Relaxed structures: PbGe

One point defect at a time was put into PbGe: Ge vacancy; Pb-on-Ge antisite; Pb vacancy. The perfect cell has 32 atoms. Its lattice was held, and the atoms relaxed.

A neutral Pb-on-Ge antisite in PbGe (F-43m), 32-atom cell, relaxed in PBE (GPAW):
{"group": "I-43m", "cell": {"a": 12.854}, "sites": [["Ge", "6b", 0, 0, 0.5], ["Ge", "24g", 0, 0.2522, 0.2522], ["Pb", "2a", 0, 0, 0], ["Pb", "8c", 0.1331, 0.1331, 0.8669], ["Pb", "24g", 0.1237, 0.1237, 0.3749]]}

A neutral Pb vacancy in PbGe (F-43m), 32-atom cell, relaxed in PBE (GPAW):
{"group": "I-43m", "cell": {"a": 12.854}, "sites": [["Ge", "8c", 0.0857, 0.0857, 0.0857], ["Ge", "24g", 0.126, 0.3711, 0.3711], ["Pb", "6b", 0, 0, 0.5], ["Pb", "24g", 0.004, 0.239, 0.239]]}
